Relaxed structures: CsO4Cl

A uniaxial stress strained CsO4Cl along [110]. Positive strain is tensile. The atoms and the rest of the lattice relaxed, so that the only stress is the imposed one.

CsO4Cl (F-43m), relaxed in PBE (VASP):
{"group": "F-43m", "cell": {"a": 8.082}, "sites": [["Cl", "4c", 0.25, 0.25, 0.25], ["Cs", "4d", 0.25, 0.25, 0.75], ["O", "16e", 0.1452, 0.1452, 0.1452]]}

CsO4Cl (F-43m), relaxed in LDA (CP2K):
{"group": "F-43m", "cell": {"a": 7.624}, "sites": [["Cl", "4d", 0.25, 0.25, 0.75], ["Cs", "4c", 0.25, 0.25, 0.25], ["O", "16e", 0.1394, 0.1394, 0.8606]]}

CsO4Cl (F-43m), -1% uniaxial strain along [110], relaxed in PBE (VASP):
{"group": "Imm2", "cell": {"a": 5.66, "b": 5.754, "c": 8.092}, "sites": [["Cl", "2b", 0, 0.5, 0.2501], ["Cs", "2b", 0, 0.5, 0.7499], ["O", "4c", 0.2115, 0.5, 0.3547], ["O", "4d", 0, 0.2919, 0.1454]]}

CsO4Cl (F-43m), -1% uniaxial strain along [110], relaxed in r2SCAN (VASP):
{"group": "Imm2", "cell": {"a": 5.499, "b": 5.588, "c": 7.861}, "sites": [["Cl", "2b", 0, 0.5, 0.2501], ["Cs", "2b", 0, 0.5, 0.7501], ["O", "4c", 0.215, 0.5, 0.3563], ["O", "4d", 0, 0.2884, 0.1436]]}

CsO4Cl (F-43m), -1% uniaxial strain along [110], relaxed in LDA (CP2K):
{"group": "Imm2", "cell": {"a": 5.337, "b": 5.423, "c": 7.629}, "sites": [["Cl", "2b", 0, 0.5, 0.2501], ["Cs", "2b", 0, 0.5, 0.75], ["O", "4c", 0.2235, 0.5, 0.3606], ["O", "4d", 0, 0.28, 0.1394]]}

CsO4Cl (F-43m), -0.5% uniaxial strain along [110], relaxed in PBE (VASP):
{"group": "Imm2", "cell": {"a": 5.689, "b": 5.733, "c": 8.088}, "sites": [["Cl", "2b", 0, 0.5, 0.2501], ["Cs", "2b", 0, 0.5, 0.7499], ["O", "4c", 0.2105, 0.5, 0.3547], ["O", "4d", 0, 0.2911, 0.1453]]}

CsO4Cl (F-43m), -0.5% uniaxial strain along [110], relaxed in r2SCAN (VASP):
{"group": "Imm2", "cell": {"a": 5.527, "b": 5.571, "c": 7.859}, "sites": [["Cl", "2b", 0, 0.5, 0.75], ["Cs", "2b", 0, 0.5, 0.2499], ["O", "4c", 0.214, 0.5, 0.6436], ["O", "4d", 0, 0.2877, 0.8564]]}

CsO4Cl (F-43m), -0.5% uniaxial strain along [110], relaxed in LDA (CP2K):
{"group": "Imm2", "cell": {"a": 5.364, "b": 5.41, "c": 7.627}, "sites": [["Cl", "2b", 0, 0.5, 0.2499], ["Cs", "2b", 0, 0.5, 0.7505], ["O", "4c", 0.2224, 0.5, 0.3605], ["O", "4d", 0, 0.2795, 0.1393]]}

CsO4Cl (F-43m), +0.5% uniaxial strain along [110], relaxed in PBE (VASP):
{"group": "Imm2", "cell": {"a": 5.702, "b": 5.746, "c": 8.077}, "sites": [["Cl", "2b", 0, 0.5, 0.2501], ["Cs", "2b", 0, 0.5, 0.7499], ["O", "4c", 0.21, 0.5, 0.3548], ["O", "4d", 0, 0.2916, 0.1452]]}

CsO4Cl (F-43m), +0.5% uniaxial strain along [110], relaxed in r2SCAN (VASP):
{"group": "Imm2", "cell": {"a": 5.54, "b": 5.582, "c": 7.853}, "sites": [["Cl", "2b", 0, 0.5, 0.75], ["Cs", "2b", 0, 0.5, 0.2499], ["O", "4c", 0.2135, 0.5, 0.6435], ["O", "4d", 0, 0.2881, 0.8565]]}

CsO4Cl (F-43m), +0.5% uniaxial strain along [110], relaxed in LDA (CP2K):
{"group": "Imm2", "cell": {"a": 5.375, "b": 5.418, "c": 7.62}, "sites": [["Cl", "2b", 0, 0.5, 0.25], ["Cs", "2b", 0, 0.5, 0.75], ["O", "4c", 0.222, 0.5, 0.3607], ["O", "4d", 0, 0.2798, 0.1393]]}

CsO4Cl (F-43m), +1% uniaxial strain along [110], relaxed in PBE (VASP):
{"group": "Imm2", "cell": {"a": 5.688, "b": 5.775, "c": 8.072}, "sites": [["Cl", "2b", 0, 0.5, 0.2501], ["Cs", "2b", 0, 0.5, 0.7498], ["O", "4c", 0.2105, 0.5, 0.3549], ["O", "4d", 0, 0.2926, 0.1451]]}

CsO4Cl (F-43m), +1% uniaxial strain along [110], relaxed in r2SCAN (VASP):
{"group": "Imm2", "cell": {"a": 5.525, "b": 5.61, "c": 7.849}, "sites": [["Cl", "2b", 0, 0.5, 0.2501], ["Cs", "2b", 0, 0.5, 0.75], ["O", "4c", 0.2141, 0.5, 0.3565], ["O", "4d", 0, 0.2892, 0.1434]]}

CsO4Cl (F-43m), +1% uniaxial strain along [110], relaxed in LDA (CP2K):
{"group": "Imm2", "cell": {"a": 5.361, "b": 5.445, "c": 7.617}, "sites": [["Cl", "2b", 0, 0.5, 0.2501], ["Cs", "2b", 0, 0.5, 0.7501], ["O", "4c", 0.2226, 0.5, 0.3607], ["O", "4d", 0, 0.2808, 0.1392]]}

CsO4Cl (F-43m), +1% uniaxial strain along [110], other dimensions held, relaxed in PBE (VASP):
{"group": "Imm2", "cell": {"a": 5.718, "b": 5.775, "c": 8.086}, "sites": [["Cl", "2b", 0, 0.5, 0.2501], ["Cs", "2b", 0, 0.5, 0.7499], ["O", "4c", 0.2095, 0.5, 0.3547], ["O", "4d", 0, 0.2926, 0.1453]]}

CsO4Cl (F-43m), +1% uniaxial strain along [110], other dimensions held, relaxed in r2SCAN (VASP):
{"group": "Imm2", "cell": {"a": 5.555, "b": 5.61, "c": 7.855}, "sites": [["Cl", "2b", 0, 0.5, 0.75], ["Cs", "2b", 0, 0.5, 0.2498], ["O", "4c", 0.213, 0.5, 0.6436], ["O", "4d", 0, 0.2892, 0.8565]]}

CsO4Cl (F-43m), +1% uniaxial strain along [110], other dimensions held, relaxed in LDA (CP2K):
{"group": "Imm2", "cell": {"a": 5.391, "b": 5.445, "c": 7.624}, "sites": [["Cl", "2b", 0, 0.5, 0.75], ["Cs", "2b", 0, 0.5, 0.2499], ["O", "4c", 0.2214, 0.5, 0.6394], ["O", "4d", 0, 0.2808, 0.8606]]}
